Relaxed structures: InCu3O2

In InCu3O2, every Cu atom was replaced by Ag or Au. Each began in the structure of InCu3O2, and the atoms and the lattice relaxed within its symmetry.

InCu3O2 (Pmma), unstable to distortion according to a learned potential, relaxed in PBEsol (VASP):
{"group": "Pmma", "cell": {"a": 7.069, "b": 5.711, "c": 4.517}, "sites": [["Cu", "2b", 0, 0.5, 0], ["Cu", "4k", 0.25, 0.2464, 0.6084], ["In", "2a", 0, 0, 0], ["O", "2e", 0.25, 0, 0.3533], ["O", "2f", 0.25, 0.5, 0.8652]]}

InCu3O2 (Pmma), unstable to distortion according to a learned potential, relaxed in optB88-vdW (SIESTA):
{"group": "Pmma", "cell": {"a": 7.262, "b": 5.86, "c": 4.516}, "sites": [["Cu", "2b", 0, 0.5, 0], ["Cu", "4k", 0.25, 0.2522, 0.5994], ["In", "2a", 0, 0, 0], ["O", "2e", 0.25, 0, 0.3549], ["O", "2f", 0.25, 0.5, 0.8659]]}

InAg3O2 (Pmma), unstable to distortion according to a learned potential, relaxed in r2SCAN (VASP):
{"group": "Pmma", "cell": {"a": 8.248, "b": 6.358, "c": 4.156}, "sites": [["Ag", "2b", 0, 0.5, 0], ["Ag", "4k", 0.25, 0.254, 0.5577], ["In", "2a", 0, 0, 0], ["O", "2e", 0.25, 0, 0.2433], ["O", "2f", 0.25, 0.5, 0.8942]]}

InAg3O2 (Pmma), unstable to distortion according to a learned potential, relaxed in PBEsol (VASP):
{"group": "Pmma", "cell": {"a": 8.191, "b": 6.173, "c": 4.17}, "sites": [["Ag", "2b", 0, 0.5, 0], ["Ag", "4k", 0.25, 0.2531, 0.5645], ["In", "2a", 0, 0, 0], ["O", "2e", 0.25, 0, 0.2438], ["O", "2f", 0.25, 0.5, 0.9036]]}

InAu3O2 (Pmma), relaxed in r2SCAN (VASP) (doubtful):
{"group": "Pmma", "cell": {"a": 7.65, "b": 6.102, "c": 4.957}, "sites": [["Au", "2b", 0, 0.5, 0], ["Au", "4k", 0.25, 0.2483, 0.5523], ["In", "2a", 0, 0, 0], ["O", "2e", 0.25, 0, 0.285], ["O", "2f", 0.25, 0.5, 0.8305]]}

InAu3O2 (Pmma), relaxed in PBEsol (VASP):
{"group": "Pmma", "cell": {"a": 7.788, "b": 5.941, "c": 4.832}, "sites": [["Au", "2b", 0, 0.5, 0], ["Au", "4k", 0.25, 0.2493, 0.5536], ["In", "2a", 0, 0, 0], ["O", "2e", 0.25, 0, 0.2741], ["O", "2f", 0.25, 0.5, 0.8451]]}

InAu3O2 (Pmma), relaxed in optB88-vdW (SIESTA) (doubtful: it relaxed to a cell whose proportions differ from the given one's by over 8%):
{"group": "Pmma", "cell": {"a": 8.145, "b": 6.174, "c": 4.664}, "sites": [["Au", "2b", 0, 0.5, 0], ["Au", "4k", 0.25, 0.2519, 0.5425], ["In", "2a", 0, 0, 0], ["O", "2e", 0.25, 0, 0.2558], ["O", "2f", 0.25, 0.5, 0.8486]]}
